LaPdHgGa2 (I-4m2)

LaPdHgGa2 was derived from LaPdZnGa2 (I-4m2) by replacing Zn by Hg.

Structure relaxed by r2SCAN in our DFT code. Relaxed separately: the hybrid HSE06 (our DFT code), PBEsol (our DFT code) and the machine-learned potential SevenNet-l3i5.

Computing times, on virtual CPUs of a shared AMD EPYC server
Method | k-points | One run
r2SCAN (our DFT code) | 10×10×10 | 88 s on 1 CPU
r2SCAN (VASP) | 10×10×10 | not given
PBEsol (our DFT code) | 10×10×10 | 55 s on 1 CPU
r2SCAN+SOC (our DFT code) | 10×10×10 | 1.9 min on 2 CPUs
HSE06 (our DFT code) | 8×8×8 | 2 min on 6 CPUs
SevenNet-l3i5 | n/a | under 1 s on 1 CPU
One run is the wall time to compute the 5-atom cell from scratch, at fixed geometry with those k-points, plus any analysis of its bands, orbitals and charges, which differs between methods.

HSE06 tends to make a metal's bands too wide and its moments too large, so a GGA is often nearer to measurement. The density of states is a broadened average over interpolated bands, and can be 20% or more from the value at the Fermi level itself.

The crystal is tetragonal (I-4m2). Its primitive cell in extended XYZ format, in Å:
5
Lattice="2.2382 2.2382 5.2324 2.2382 -2.2382 5.2324 4.4764 0 0" pbc="T T T"
Hg 6.715 0 7.849
Ga 4.476 0 3.995
Ga 4.476 0 6.47
Pd 2.238 0 2.616
La 0 0 0

Property | r2SCAN | HSE06 | PBEsol | SevenNet-l3i5
Formation energy (eV/atom) | −0.645 | −0.709 | −0.626 | −0.608
Volume per atom (Å³) | 20.97 | 21.10 | 20.39 | 21.33
Bulk modulus (GPa) | n/a | n/a | 94 | 82
Density of states at E_F (states/eV per atom) | 0.57 | 0.48 | 0.63 | n/a
Shear modulus (GPa) | n/a | n/a | 31 | 13
Debye temperature from elasticity (K) | n/a | n/a | 221 | 147
Highest phonon at Γ (cm⁻¹) | 218 | 215 | 227 | 213

It has no band gap in r2SCAN. It has none in HSE06 either.

At 0 K, r2SCAN finds no imaginary vibration at the zone centre.